Relaxed structures: Zn7S3Te4

Shear strain was applied to Zn7S3Te4 between [001] and [100]. The strain is the decrease of the right angle between them, in hundredths of a radian. Indices refer to the conventional cell of the ordered crystal (Imm2). On the cubic axes of the simpler crystal in which S and Te aren't told apart, [001] is of the type <100> and [100] is of the type <110>. Only the atoms relaxed in the strained cells.

Zn7S3Te4 (Imm2), +1.5% shear strain between [001] and [100], relaxed in HSE06:
{"group": "Cm", "cell": {"a": 7.054, "b": 29.138, "c": 4.131, "beta": 124.99}, "sites": [["S", "2a", 0.2438, 0.5, 0.7444], ["S", "4b", 0.2476, 0.0621, 0.7482], ["Te", "4b", 0.2485, 0.3658, 0.7509], ["Te", "4b", 0.2498, 0.2094, 0.7521], ["Zn", "2a", 0.4756, 0.5, 0.4757], ["Zn", "4b", 0.0213, 0.2872, 0.5189], ["Zn", "4b", 0.0248, 0.1297, 0.5231], ["Zn", "4b", 0.4733, 0.0618, 0.4719]]}

Zn7S3Te4 (Imm2), +1.5% shear strain between [001] and [100], relaxed in PBEsol:
{"group": "Cm", "cell": {"a": 6.958, "b": 28.774, "c": 4.08, "beta": 125.03}, "sites": [["S", "2a", 0.2552, 0, 0.2544], ["S", "4b", 0.2517, 0.4382, 0.2509], ["Te", "4b", 0.2508, 0.2909, 0.2484], ["Te", "4b", 0.2519, 0.1341, 0.2492], ["Zn", "2a", 0.0261, 0, 0.5266], ["Zn", "4b", 0.028, 0.4384, 0.5298], ["Zn", "4b", 0.4744, 0.3707, 0.4761], ["Zn", "4b", 0.4776, 0.2128, 0.4801]]}

Zn7S3Te4 (Imm2), +1.5% shear strain between [001] and [100], relaxed in r2SCAN:
{"group": "Cm", "cell": {"a": 7.011, "b": 28.98, "c": 4.113, "beta": 125.05}, "sites": [["S", "2a", 0.2558, 0, 0.2552], ["S", "4b", 0.2522, 0.438, 0.2516], ["Te", "4b", 0.2503, 0.2907, 0.248], ["Te", "4b", 0.2515, 0.1341, 0.249], ["Zn", "2a", 0.025, 0, 0.5251], ["Zn", "4b", 0.0274, 0.4384, 0.5289], ["Zn", "4b", 0.4749, 0.3705, 0.4765], ["Zn", "4b", 0.4784, 0.2127, 0.4808]]}

Zn7S3Te4 (Imm2), +3% shear strain between [001] and [100], relaxed in HSE06:
{"group": "Cm", "cell": {"a": 7.003, "b": 29.138, "c": 4.131, "beta": 124.41}, "sites": [["S", "2a", 0.2563, 0, 0.2552], ["S", "4b", 0.2524, 0.4378, 0.2513], ["Te", "4b", 0.2503, 0.2906, 0.2458], ["Te", "4b", 0.2516, 0.1342, 0.2468], ["Zn", "2a", 0.0242, 0, 0.5239], ["Zn", "4b", 0.0265, 0.4382, 0.5294], ["Zn", "4b", 0.4752, 0.3703, 0.4786], ["Zn", "4b", 0.4787, 0.2128, 0.4835]]}

Zn7S3Te4 (Imm2), +3% shear strain between [001] and [100], relaxed in PBEsol:
{"group": "Cm", "cell": {"a": 6.908, "b": 28.774, "c": 4.08, "beta": 124.46}, "sites": [["S", "2a", 0.2447, 0.5, 0.7463], ["S", "4b", 0.2483, 0.0618, 0.7497], ["Te", "4b", 0.2481, 0.3659, 0.7533], ["Te", "4b", 0.2491, 0.2091, 0.7539], ["Zn", "2a", 0.474, 0.5, 0.4731], ["Zn", "4b", 0.0224, 0.2872, 0.5176], ["Zn", "4b", 0.0257, 0.1293, 0.5224], ["Zn", "4b", 0.4721, 0.0616, 0.4684]]}

Zn7S3Te4 (Imm2), +3% shear strain between [001] and [100], relaxed in r2SCAN:
{"group": "Cm", "cell": {"a": 6.961, "b": 28.98, "c": 4.113, "beta": 124.48}, "sites": [["S", "2a", 0.2559, 0, 0.2547], ["S", "4b", 0.2523, 0.438, 0.251], ["Te", "4b", 0.2504, 0.2907, 0.2458], ["Te", "4b", 0.2515, 0.1341, 0.2467], ["Zn", "2a", 0.0248, 0, 0.5249], ["Zn", "4b", 0.0273, 0.4384, 0.5304], ["Zn", "4b", 0.4748, 0.3704, 0.4782], ["Zn", "4b", 0.4783, 0.2127, 0.4831]]}

Zn7S3Te4 (Imm2), +4.5% shear strain between [001] and [100], relaxed in HSE06:
{"group": "Cm", "cell": {"a": 6.953, "b": 29.138, "c": 4.132, "beta": 123.84}, "sites": [["S", "2a", 0.2566, 0, 0.255], ["S", "4b", 0.2525, 0.4378, 0.2508], ["Te", "4b", 0.2504, 0.2906, 0.2437], ["Te", "4b", 0.2517, 0.1342, 0.2446], ["Zn", "2a", 0.0238, 0, 0.5233], ["Zn", "4b", 0.0263, 0.4382, 0.5307], ["Zn", "4b", 0.4751, 0.3703, 0.4803], ["Zn", "4b", 0.4787, 0.2128, 0.4859]]}

Zn7S3Te4 (Imm2), +4.5% shear strain between [001] and [100], relaxed in PBEsol:
{"group": "Cm", "cell": {"a": 6.859, "b": 28.774, "c": 4.081, "beta": 123.89}, "sites": [["S", "2a", 0.2555, 0, 0.2531], ["S", "4b", 0.2518, 0.4382, 0.2496], ["Te", "4b", 0.251, 0.2909, 0.2438], ["Te", "4b", 0.2521, 0.1341, 0.2443], ["Zn", "2a", 0.0257, 0, 0.527], ["Zn", "4b", 0.0277, 0.4384, 0.5333], ["Zn", "4b", 0.4743, 0.3707, 0.4793], ["Zn", "4b", 0.4775, 0.2128, 0.4848]]}

Zn7S3Te4 (Imm2), +4.5% shear strain between [001] and [100], relaxed in r2SCAN:
{"group": "Cm", "cell": {"a": 6.911, "b": 28.98, "c": 4.114, "beta": 123.91}, "sites": [["S", "2a", 0.2562, 0, 0.2543], ["S", "4b", 0.2523, 0.438, 0.2505], ["Te", "4b", 0.2505, 0.2907, 0.2437], ["Te", "4b", 0.2517, 0.1341, 0.2444], ["Zn", "2a", 0.0245, 0, 0.5245], ["Zn", "4b", 0.0271, 0.4384, 0.5318], ["Zn", "4b", 0.4747, 0.3704, 0.4798], ["Zn", "4b", 0.4783, 0.2127, 0.4855]]}
